Computed properties of Lu2SbTe (R3m)

This crystal was built from Y2SbTe (R3m) by replacing Y by Lu.

Method
Structure relaxed by r2SCAN in our DFT code. Relaxed separately: the hybrid HSE06 (our DFT code).

Computing times, on virtual CPUs of a shared AMD EPYC server
Method | k-points | One run
r2SCAN (our DFT code) | 10×10×10 | 85 s on 1 CPU
rSCAN (VASP) | 10×10×10 | not given
mBEEF (VASP) | 10×10×10 | not given
HSE06 (our DFT code) | 8×8×8 | 52 s on 8 CPUs
One run is the wall time to compute the 4-atom cell from scratch, at fixed geometry with those k-points, plus any analysis of its bands, orbitals and charges, which differs between methods.

The plasma energy is the unscreened one, from the bands' slopes on the Fermi surface, which was sampled on a fine grid of its own, and not on the k-mesh. It is not the plasmon's energy, which is shifted by transitions between bands. Among metals that have been measured, Drude fits to optical data mostly come within 10% of such values for simple and noble metals. They are up to about 40% lower for transition metals and their compounds, and lower still for strongly correlated ones. The mean over directions is a root mean square, and can be far from the value in any one direction: here the values in the basal plane and along c differ by a factor of up to 2.3. The resistivity is only the part that phonons cause in a perfect, ordered crystal, by the Boltzmann equation with harmonic phonons and no thermal expansion. In tests, half of 74 compounds measured 1.1 to 2 times r2SCAN's value, or 1.2 to 2.1 times PBEsol's, in part from their defects. A quarter measured more, carbides often several times as much, and a few about a third less than was computed. The mean over directions is the inverse of the mean conductivity, and is near a polycrystal's value. HSE06 tends to make a metal's bands too wide and its moments too large, so a GGA is often nearer to measurement.

Properties
Formation energy (eV/atom): r2SCAN gives −1.239, HSE06 gives −1.253
Volume per atom (Å³): r2SCAN gives 28.09, HSE06 gives 28.30
Resistivity from phonons at 300 K (mean over directions), in μΩ cm: r2SCAN gives 78.0
Drude plasma energy (mean over directions), in eV: r2SCAN gives 2.99

It has no band gap in r2SCAN, and the states at the Fermi level are mainly Lu d. It has none in HSE06 either. PBEsol in our DFT code disagrees on the resistivity from phonons at 300 K (mean over directions), giving 51.6 μΩ cm.

Stability
At 0 K, r2SCAN finds no imaginary vibration in a supercell of 256 atoms.

Structure
data_Lu2SbTe
_symmetry_space_group_name_H-M 'R3m'
_symmetry_Int_Tables_number 160
_cell_length_a 4.196
_cell_length_b 4.196
_cell_length_c 22.111
_cell_angle_alpha 90
_cell_angle_beta 90
_cell_angle_gamma 120
loop_
_atom_site_label
_atom_site_fract_x
_atom_site_fract_y
_atom_site_fract_z
Lu1 0 0 0.0001
Lu2 0 0 0.8215
Sb1 0 0 0.4128
Te1 0 0 0.2428